Monoclinic Zr3Ti3C2N4 from first principles

The starting structure is that of TiN (Fm-3m), with 1/3 of the N replaced by C and 1/2 of the Ti replaced by Zr in one ordered arrangement.

How was it computed?
VASP relaxed the cell in r2SCAN, with PBE PAW potentials (C, N, Ti_sv, Zr_sv), a 520 eV cutoff, Gaussian smearing of 0.1 eV. A copy was also relaxed with PBEsol (VASP) and the machine-learned potential PET-MAD-S 1.6.

Computing times, on virtual CPUs of a shared AMD EPYC server
Method | k-points | One run
r2SCAN (VASP) | 10×6×10 | not given
r2SCAN (GPAW) | 10×6×10 | 55 min on 8 CPUs
PBEsol (VASP) | 10×6×10 | not given
r2SCAN+rVV10 (VASP) | 10×6×10 | not given
PET-MAD-S 1.6 | n/a | under 1 s on 1 CPU
One run is the wall time to compute the 12-atom cell from scratch, at fixed geometry with those k-points, plus any analysis of its bands, orbitals and charges, which differs between methods.

The formation energy's elemental references include diamond-cubic C. The density of states is a broadened average over interpolated bands, and can be 20% or more from the value at the Fermi level itself. The k-mesh alone can make changes of about 3% in the density of states, so its trend here is hardly resolved.

Where are the atoms?
The crystal is monoclinic (Cm). Its primitive cell in POSCAR format:
Zr3Ti3C2N4
1.0
-3.1552 0 0
0 -1.8273 -5.1613
1.5776 -6.3623 5.1574
C N Ti Zr
2 4 3 3
Direct
0.2555 0.2623 0.5109
0.5751 0.2415 0.1502
0.7549 0.7487 0.5097
0.0749 0.7441 0.1498
0.9204 0.2631 0.8407
0.4189 0.7425 0.8377
0.0011 0.999 0.0022
0.4975 0.4971 0.9949
0.8344 0.4966 0.6688
0.3384 0.0048 0.6768
0.1641 0.4981 0.3281
0.665 0.0023 0.33

What is known of its stability?
At 0 K, PET-MAD-S 1.6 finds no imaginary vibration in a supercell of 48 atoms.

What does the calculation predict?
Formation energy (eV/atom): r2SCAN gives −1.652, PBEsol gives −1.586, PET-MAD-S 1.6 gives −1.667
Volume per atom (Å³): r2SCAN gives 11.11, PBEsol gives 10.85, PET-MAD-S 1.6 gives 11.11
Bulk modulus (GPa): PET-MAD-S 1.6 gives 233
Density of states within 0.4 eV of E_F (states/eV per atom): r2SCAN gives 0.33, PBEsol gives 0.33

It has no band gap in r2SCAN, and the states at the Fermi level are mainly Ti d and Zr d.